Relaxed structures: KGaSb4

In KGaSb4, one Ga atom in 8 was replaced by Al, Si or Zn. All runs used one cell of 48 atoms, in which the atoms and the lattice relaxed.

KGaSb4 (Pnma), relaxed in r2SCAN:
{"group": "Pnma", "cell": {"a": 10.531, "b": 4.242, "c": 17.966}, "sites": [["Ga", "4c", 0.1843, 0.25, 0.3692], ["K", "4c", 0.1826, 0.75, 0.0668], ["Sb", "4c", 0.0309, 0.75, 0.5507], ["Sb", "4c", 0.0675, 0.25, 0.7519], ["Sb", "4c", 0.1128, 0.25, 0.2265], ["Sb", "4c", 0.1696, 0.25, 0.8984]]}

KGaSb4 (Pnma), relaxed in PBEsol:
{"group": "Pnma", "cell": {"a": 10.261, "b": 4.214, "c": 17.716}, "sites": [["Ga", "4c", 0.1859, 0.75, 0.3697], ["K", "4c", 0.1805, 0.25, 0.0658], ["Sb", "4c", 0.035, 0.25, 0.5509], ["Sb", "4c", 0.0683, 0.75, 0.7503], ["Sb", "4c", 0.1174, 0.75, 0.2254], ["Sb", "4c", 0.1658, 0.75, 0.9001]]}

KGaSb4 (Pnma), relaxed in HSE06:
{"group": "Pnma", "cell": {"a": 10.514, "b": 4.225, "c": 18.052}, "sites": [["Ga", "4c", 0.1801, 0.25, 0.3686], ["K", "4c", 0.1788, 0.75, 0.067], ["Sb", "4c", 0.0333, 0.75, 0.5496], ["Sb", "4c", 0.0725, 0.25, 0.7518], ["Sb", "4c", 0.1073, 0.25, 0.2268], ["Sb", "4c", 0.1729, 0.25, 0.8973]]}

KGaSb4 (Pnma), relaxed in r2SCAN0:
{"group": "Pnma", "cell": {"a": 10.51, "b": 4.205, "c": 17.93}, "sites": [["Ga", "4c", 0.1811, 0.25, 0.3687], ["K", "4c", 0.1811, 0.75, 0.067], ["Sb", "4c", 0.0316, 0.75, 0.55], ["Sb", "4c", 0.0704, 0.25, 0.752], ["Sb", "4c", 0.1082, 0.25, 0.2267], ["Sb", "4c", 0.1727, 0.25, 0.8972]]}

Al substituting for Ga in KGaSb4 (Pnma), 1 in 8, relaxed in r2SCAN:
48
Lattice="0 -8.4846 0 10.5358 0 -0.0011 -0.002 4.2423 17.9799" pbc="T T T"
Sb 5.596 -7.424 0.915
Sb 5.599 -3.182 0.914
K 8.617 -5.302 1.189
K 8.617 -1.062 1.189
Sb 1.794 -5.301 1.821
Sb 1.794 -1.063 1.821
Ga 3.329 -7.424 2.354
Ga 3.332 -3.182 2.352
Sb 9.35 -7.424 4.038
Sb 9.344 -3.182 4.066
Sb 0.711 -5.302 4.449
Sb 0.711 -1.062 4.449
Sb 5.978 -5.301 4.538
Sb 5.978 -1.063 4.538
Sb 4.075 -3.182 4.919
Sb 4.08 1.061 4.92
Ga 8.599 -3.182 6.636
Al 8.603 1.061 6.621
Sb 7.057 -5.299 7.172
Sb 7.057 -1.065 7.172
K 3.355 -5.302 7.797
K 3.355 -1.061 7.797
Sb 0.33 -3.182 8.076
Sb 0.349 1.061 8.078
Sb 10.21 -5.303 9.895
Sb 10.21 -1.06 9.895
K 7.185 -3.182 10.19
K 7.187 1.061 10.211
Sb 3.475 -3.182 10.823
Sb 3.475 1.061 10.821
Ga 1.935 -5.302 11.343
Ga 1.935 -1.061 11.343
Sb 6.445 -5.302 13.067
Sb 6.445 -1.061 13.067
Sb 4.546 -3.182 13.456
Sb 9.814 -3.182 13.518
Sb 4.546 1.061 13.455
Sb 9.814 1.061 13.518
Sb 1.177 -1.06 13.906
Sb 1.177 3.182 13.906
Ga 7.203 -1.061 15.629
Ga 7.203 3.182 15.629
Sb 8.744 -3.182 16.151
Sb 8.743 1.061 16.151
K 1.923 -3.182 16.776
K 1.924 1.061 16.775
Sb 4.94 -1.061 17.072
Sb 4.94 3.182 17.072

Al substituting for Ga in KGaSb4 (Pnma), 1 in 8, relaxed in PBEsol:
48
Lattice="0 -8.4297 0 10.2626 0 -0.0013 -0.0022 4.2148 17.7373" pbc="T T T"
Sb 5.494 -7.376 0.902
Sb 5.495 -3.161 0.901
K 8.419 -5.266 1.151
K 8.419 -1.057 1.151
Sb 1.712 -5.267 1.774
Sb 1.712 -1.055 1.774
Ga 3.232 -7.376 2.318
Ga 3.234 -3.161 2.317
Sb 9.048 -7.376 3.954
Sb 9.049 -3.161 3.99
Sb 0.689 -5.271 4.422
Sb 0.689 -1.051 4.422
Sb 5.845 -5.267 4.454
Sb 5.845 -1.055 4.454
Sb 3.934 -3.161 4.872
Sb 3.94 1.054 4.874
Al 8.373 1.054 6.537
Ga 8.367 -3.161 6.555
Sb 6.845 -5.264 7.114
Sb 6.845 -1.058 7.114
K 3.301 -5.265 7.708
K 3.301 -1.057 7.708
Sb 0.373 -3.161 7.961
Sb 0.399 1.054 7.958
Sb 9.903 -5.272 9.75
Sb 9.903 -1.05 9.75
K 6.976 -3.161 10.042
K 6.975 1.054 10.059
Sb 3.419 -3.161 10.648
Sb 3.419 1.054 10.645
Ga 1.895 -5.269 11.179
Ga 1.895 -1.053 11.179
Sb 6.318 -5.268 12.873
Sb 6.318 -1.054 12.873
Sb 4.414 -3.161 13.305
Sb 9.547 -3.161 13.304
Sb 4.414 1.054 13.303
Sb 9.545 1.054 13.304
Sb 1.188 -1.053 13.735
Sb 1.188 3.16 13.735
Ga 7.026 -1.054 15.427
Ga 7.026 3.161 15.427
Sb 8.551 -3.161 15.96
Sb 8.55 1.054 15.961
K 1.844 -3.161 16.568
K 1.845 1.054 16.567
Sb 4.764 -1.054 16.84
Sb 4.764 3.162 16.84

Al substituting for Ga in KGaSb4 (Pnma), 1 in 8, relaxed in HSE06:
48
Lattice="0 -8.4514 0 10.5152 0 -0.0004 -0.0008 4.2257 18.0589" pbc="T T T"
Sb 5.607 -7.395 0.898
Sb 5.61 -3.169 0.897
K 8.639 -5.281 1.199
K 8.639 -1.057 1.199
Sb 1.82 -5.28 1.853
Sb 1.82 -1.058 1.853
Ga 3.363 -7.395 2.375
Ga 3.367 -3.169 2.375
Sb 9.379 -7.395 4.068
Sb 9.377 -3.169 4.091
Sb 0.753 -5.282 4.475
Sb 0.753 -1.057 4.475
Sb 6.019 -5.282 4.556
Sb 6.019 -1.057 4.556
Sb 4.126 -3.169 4.937
Sb 4.127 1.056 4.937
Al 8.627 1.056 6.644
Ga 8.623 -3.169 6.657
Sb 7.077 -5.281 7.186
Sb 7.077 -1.058 7.186
K 3.388 -5.281 7.827
K 3.388 -1.057 7.827
Sb 0.354 -3.169 8.131
Sb 0.37 1.056 8.129
Sb 10.168 -5.284 9.916
Sb 10.168 -1.055 9.916
K 7.133 -3.169 10.237
K 7.137 1.056 10.256
Sb 3.438 -3.169 10.889
Sb 3.439 1.056 10.888
Ga 1.892 -5.282 11.401
Ga 1.892 -1.056 11.401
Sb 6.381 -5.281 13.129
Sb 6.381 -1.057 13.129
Sb 4.491 -3.169 13.516
Sb 4.491 1.056 13.516
Sb 9.75 -3.169 13.575
Sb 9.749 1.056 13.575
Sb 1.124 -1.056 13.961
Sb 1.124 3.169 13.961
Ga 7.15 -1.057 15.688
Ga 7.15 3.17 15.688
Sb 8.697 -3.169 16.202
Sb 8.696 1.056 16.202
K 1.881 -3.169 16.847
K 1.881 1.056 16.846
Sb 4.908 -1.056 17.167
Sb 4.908 3.169 17.167

Al substituting for Ga in KGaSb4 (Pnma), 1 in 8, relaxed in r2SCAN0:
48
Lattice="0 -8.4094 0 10.5213 0 -0.0005 -0.0009 4.2047 17.9459" pbc="T T T"
Sb 5.596 -7.358 0.901
Sb 5.598 -3.154 0.899
K 8.621 -5.254 1.193
K 8.621 -1.053 1.193
Sb 1.826 -5.254 1.841
Sb 1.826 -1.053 1.841
Ga 3.359 -7.358 2.359
Ga 3.363 -3.154 2.358
Sb 9.388 -7.358 4.036
Sb 9.384 -3.154 4.065
Sb 0.743 -5.256 4.442
Sb 0.743 -1.051 4.442
Sb 6.005 -5.255 4.529
Sb 6.005 -1.052 4.529
Sb 4.123 -3.154 4.905
Sb 4.126 1.051 4.906
Ga 8.621 -3.154 6.616
Al 8.626 1.051 6.601
Sb 7.079 -5.251 7.137
Sb 7.079 -1.056 7.137
K 3.366 -5.254 7.776
K 3.366 -1.053 7.776
Sb 0.336 -3.154 8.074
Sb 0.358 1.051 8.076
Sb 10.19 -5.257 9.865
Sb 10.19 -1.05 9.865
K 7.16 -3.154 10.177
K 7.162 1.051 10.196
Sb 3.437 -3.154 10.824
Sb 3.437 1.051 10.823
Ga 1.899 -5.256 11.331
Ga 1.899 -1.051 11.331
Sb 6.385 -5.255 13.047
Sb 6.385 -1.052 13.047
Sb 4.507 -3.154 13.43
Sb 4.507 1.051 13.429
Sb 9.769 -3.154 13.492
Sb 9.769 1.051 13.493
Sb 1.126 -1.051 13.875
Sb 1.126 3.154 13.875
Ga 7.16 -1.051 15.59
Ga 7.16 3.154 15.59
Sb 8.699 -3.154 16.098
Sb 8.698 1.051 16.098
K 1.906 -3.154 16.74
K 1.907 1.051 16.738
Sb 4.928 -1.051 17.053
Sb 4.928 3.154 17.053

Si substituting for Ga in KGaSb4 (Pnma), 1 in 8, relaxed in r2SCAN:
48
Lattice="0 -8.583 0 10.4382 0 -0.033 -0.0576 4.2915 17.8917" pbc="T T T"
Sb 5.541 -7.51 0.891
Sb 5.533 -3.219 0.896
K 8.515 -5.361 1.148
K 8.515 -1.077 1.148
Sb 1.76 -5.368 1.845
Sb 1.76 -1.069 1.845
Ga 3.286 -7.51 2.338
Ga 3.286 -3.219 2.362
Sb 9.279 -3.219 3.996
Sb 9.298 -7.51 4.082
Sb 5.937 -5.394 4.437
Sb 5.937 -1.043 4.437
Sb 0.725 -5.331 4.499
Sb 0.725 -1.106 4.499
Sb 4.109 -3.219 4.92
Sb 4.053 1.073 4.895
Ga 8.566 -3.219 6.551
Si 8.531 1.073 6.57
Sb 7.051 -5.402 7.067
Sb 7.051 -1.036 7.067
K 3.274 -5.371 7.74
K 3.274 -1.066 7.74
Sb 0.339 -3.219 8.058
Sb 0.255 1.073 8.065
Sb 10.033 -5.34 9.788
Sb 10.033 -1.097 9.788
K 7.082 -3.219 10.165
K 7.081 1.073 10.192
Sb 3.374 -3.219 10.726
Sb 3.382 1.073 10.733
Ga 1.863 -5.37 11.264
Ga 1.863 -1.067 11.264
Sb 6.319 -5.358 12.975
Sb 6.319 -1.079 12.975
Sb 4.436 -3.219 13.367
Sb 9.672 -3.219 13.403
Sb 4.449 1.073 13.369
Sb 9.67 1.073 13.398
Sb 1.111 -1.07 13.825
Sb 1.111 3.216 13.825
Ga 7.087 -1.073 15.529
Ga 7.087 3.219 15.529
Sb 8.609 -3.219 16.046
Sb 8.608 1.073 16.039
K 1.848 -3.219 16.673
K 1.843 1.073 16.679
Sb 4.829 -1.072 16.982
Sb 4.829 3.218 16.982

Si substituting for Ga in KGaSb4 (Pnma), 1 in 8, relaxed in PBEsol:
48
Lattice="0 -8.5262 0 10.1611 0 -0.0313 -0.054 4.2631 17.6342" pbc="T T T"
Sb 5.436 -7.46 0.889
Sb 5.43 -3.197 0.893
K 8.308 -5.327 1.111
K 8.308 -1.068 1.111
Sb 1.674 -5.33 1.79
Sb 1.674 -1.065 1.79
Ga 3.178 -7.46 2.298
Ga 3.182 -3.197 2.326
Sb 8.973 -3.197 3.912
Sb 9.011 -7.46 3.999
Sb 5.785 -5.365 4.335
Sb 5.785 -1.03 4.335
Sb 0.71 -5.287 4.467
Sb 0.71 -1.108 4.467
Sb 3.892 1.066 4.847
Sb 3.962 -3.197 4.874
Ga 8.315 -3.197 6.463
Si 8.292 1.066 6.483
Sb 6.825 -5.368 6.993
Sb 6.825 -1.027 6.993
K 3.227 -5.34 7.651
K 3.227 -1.055 7.651
Sb 0.378 -3.197 7.93
Sb 0.297 1.066 7.948
Sb 9.726 -5.301 9.646
Sb 9.726 -1.093 9.646
K 6.864 -3.197 9.989
K 6.875 1.066 10.023
Sb 3.32 -3.197 10.54
Sb 3.334 1.066 10.553
Ga 1.831 -5.335 11.095
Ga 1.831 -1.06 11.095
Sb 6.197 -5.32 12.769
Sb 6.197 -1.074 12.769
Sb 4.306 -3.197 13.207
Sb 9.41 -3.197 13.179
Sb 4.327 1.066 13.213
Sb 9.406 1.066 13.173
Sb 1.129 -1.063 13.647
Sb 1.129 3.194 13.647
Ga 6.915 -1.067 15.316
Ga 6.915 3.198 15.316
Sb 8.42 -3.197 15.844
Sb 8.418 1.066 15.836
K 1.784 -3.197 16.458
K 1.781 1.066 16.463
Sb 4.662 -1.065 16.744
Sb 4.662 3.196 16.744

Si substituting for Ga in KGaSb4 (Pnma), 1 in 8, relaxed in HSE06:
48
Lattice="0 -8.5448 0 10.401 0 -0.0199 -0.0346 4.2724 18.0063" pbc="T T T"
Sb 5.565 -7.477 0.879
Sb 5.553 -3.204 0.887
K 8.535 -5.335 1.161
K 8.535 -1.074 1.161
Sb 1.804 -5.346 1.874
Sb 1.804 -1.062 1.874
Ga 3.34 -7.477 2.359
Ga 3.333 -3.204 2.385
Sb 9.315 -3.204 4.045
Sb 9.33 -7.477 4.145
Sb 5.989 -5.368 4.475
Sb 0.797 -5.312 4.526
Sb 0.797 -1.097 4.526
Sb 5.989 -1.041 4.475
Sb 4.16 -3.204 4.946
Sb 4.105 1.068 4.919
Ga 8.596 -3.204 6.6
Si 8.559 1.068 6.625
Sb 7.081 -5.382 7.108
Sb 7.081 -1.026 7.108
K 3.323 -5.351 7.796
K 3.323 -1.058 7.796
Sb 0.385 -3.204 8.124
Sb 0.286 1.068 8.14
Sb 9.978 -5.309 9.829
Sb 9.978 -1.099 9.829
K 7.024 -3.204 10.267
K 7.027 1.068 10.285
Sb 3.34 -3.204 10.813
Sb 3.347 1.068 10.819
Ga 1.818 -5.345 11.335
Ga 1.818 -1.063 11.335
Sb 6.244 -5.336 13.088
Sb 6.244 -1.073 13.088
Sb 4.364 -3.204 13.461
Sb 9.578 -3.204 13.492
Sb 4.376 1.068 13.462
Sb 9.577 1.068 13.489
Sb 1.051 -1.067 13.891
Sb 1.051 3.203 13.891
Ga 7.022 -1.068 15.641
Ga 7.022 3.204 15.641
Sb 8.554 -3.204 16.138
Sb 8.554 1.068 16.132
K 1.826 -3.204 16.761
K 1.82 1.068 16.769
Sb 4.8 -1.067 17.143
Sb 4.8 3.203 17.143

Zn substituting for Ga in KGaSb4 (Pnma), 1 in 8, relaxed in r2SCAN:
48
Lattice="0 -8.4229 0 10.5122 0 -0.0007 -0.0013 4.2115 18.0986" pbc="T T T"
Sb 5.587 -7.37 0.907
Sb 5.596 -3.159 0.907
K 8.614 -5.276 1.205
K 8.614 -1.041 1.205
Sb 1.771 -5.261 1.803
Sb 1.771 -1.057 1.803
Ga 3.321 -7.37 2.341
Ga 3.327 -3.159 2.335
Sb 9.258 -7.37 4.106
Sb 9.29 -3.159 4.116
Sb 0.679 -5.285 4.428
Sb 0.679 -1.032 4.428
Sb 5.961 -5.255 4.608
Sb 5.961 -1.062 4.608
Sb 4.015 -3.159 4.911
Sb 4.039 1.053 4.919
Ga 8.595 -3.159 6.699
Zn 8.64 1.053 6.689
Sb 6.984 -5.269 7.244
Sb 6.984 -1.048 7.244
K 3.336 -5.266 7.854
K 3.336 -1.051 7.854
Sb 0.336 -3.159 8.146
Sb 0.353 1.053 8.126
Sb 10.196 -5.275 9.962
Sb 10.196 -1.042 9.962
K 7.176 -3.159 10.289
K 7.192 1.053 10.261
Sb 3.49 -3.159 10.9
Sb 3.482 1.053 10.892
Ga 1.933 -5.261 11.415
Ga 1.933 -1.056 11.415
Sb 6.458 -5.27 13.172
Sb 6.458 -1.047 13.172
Sb 4.553 -3.159 13.535
Sb 4.541 1.053 13.532
Sb 9.804 -3.159 13.629
Sb 9.805 1.053 13.633
Sb 1.203 -1.054 13.987
Sb 1.203 3.16 13.987
Ga 7.198 -1.052 15.741
Ga 7.198 3.157 15.741
Sb 8.743 -3.159 16.266
Sb 8.745 1.053 16.271
K 1.918 -3.159 16.872
K 1.919 1.053 16.869
Sb 4.933 -1.051 17.178
Sb 4.933 3.157 17.178

Zn substituting for Ga in KGaSb4 (Pnma), 1 in 8, relaxed in PBEsol:
48
Lattice="0 -8.3569 0 10.2305 0 -0.0028 -0.0049 4.1785 17.8783" pbc="T T T"
Sb 5.476 -7.312 0.887
Sb 5.486 -3.134 0.885
K 8.396 -5.236 1.174
K 8.396 -1.032 1.174
Sb 1.682 -5.219 1.75
Sb 1.682 -1.049 1.75
Ga 3.219 -7.312 2.304
Ga 3.228 -3.134 2.299
Sb 8.935 -7.312 4.043
Sb 8.973 -3.134 4.049
Sb 0.655 -5.246 4.395
Sb 0.655 -1.022 4.395
Sb 5.822 -5.216 4.541
Sb 5.822 -1.052 4.541
Sb 3.862 -3.134 4.867
Sb 3.883 1.045 4.875
Ga 8.348 -3.134 6.631
Zn 8.392 1.045 6.614
Sb 6.773 -5.24 7.196
Sb 6.773 -1.028 7.196
K 3.269 -5.223 7.77
K 3.269 -1.045 7.77
Sb 0.371 -3.134 8.048
Sb 0.384 1.045 8.019
Sb 9.877 -5.236 9.837
Sb 9.877 -1.032 9.837
K 6.963 -3.134 10.146
K 6.972 1.045 10.127
Sb 3.436 -3.134 10.735
Sb 3.425 1.045 10.723
Ga 1.891 -5.22 11.267
Ga 1.891 -1.047 11.267
Sb 6.336 -5.23 12.991
Sb 6.336 -1.038 12.991
Sb 4.422 -3.134 13.393
Sb 9.531 -3.134 13.438
Sb 4.407 1.045 13.389
Sb 9.531 1.045 13.444
Sb 1.223 -1.046 13.834
Sb 1.223 3.135 13.834
Ga 7.018 -1.043 15.553
Ga 7.018 3.133 15.553
Sb 8.548 -3.134 16.099
Sb 8.549 1.045 16.107
K 1.842 -3.134 16.683
K 1.843 1.045 16.68
Sb 4.752 -1.043 16.955
Sb 4.752 3.132 16.955

Zn substituting for Ga in KGaSb4 (Pnma), 1 in 8, relaxed in HSE06:
48
Lattice="0 -8.4036 0 10.4823 0 -0.0008 -0.0015 4.2018 18.187" pbc="T T T"
Sb 5.59 -7.353 0.892
Sb 5.6 -3.151 0.89
K 8.625 -5.264 1.227
K 8.625 -1.039 1.227
Sb 1.798 -5.247 1.834
Sb 1.798 -1.056 1.834
Ga 3.344 -7.353 2.368
Ga 3.354 -3.151 2.36
Sb 9.292 -7.353 4.117
Sb 9.321 -3.151 4.143
Sb 0.729 -5.273 4.456
Sb 0.729 -1.029 4.456
Sb 5.992 -5.243 4.628
Sb 5.992 -1.06 4.628
Sb 4.057 -3.151 4.932
Sb 4.082 1.05 4.941
Ga 8.595 -3.151 6.719
Zn 8.644 1.05 6.7
Sb 6.983 -5.253 7.262
Sb 6.983 -1.05 7.262
K 3.356 -5.251 7.874
K 3.356 -1.051 7.874
Sb 0.345 -3.151 8.207
Sb 0.375 1.05 8.192
Sb 10.146 -5.265 9.992
Sb 10.146 -1.038 9.992
K 7.116 -3.151 10.324
K 7.131 1.05 10.294
Sb 3.449 -3.151 10.967
Sb 3.44 1.05 10.957
Ga 1.891 -5.249 11.481
Ga 1.891 -1.054 11.481
Sb 6.399 -5.257 13.24
Sb 6.399 -1.046 13.24
Sb 4.501 -3.151 13.592
Sb 4.49 1.05 13.587
Sb 9.734 -3.151 13.703
Sb 9.735 1.05 13.706
Sb 1.155 -1.051 14.054
Sb 1.155 3.152 14.054
Ga 7.139 -1.05 15.81
Ga 7.139 3.151 15.81
Sb 8.688 -3.151 16.332
Sb 8.69 1.05 16.336
K 1.872 -3.151 16.97
K 1.875 1.05 16.965
Sb 4.896 -1.049 17.282
Sb 4.896 3.15 17.282
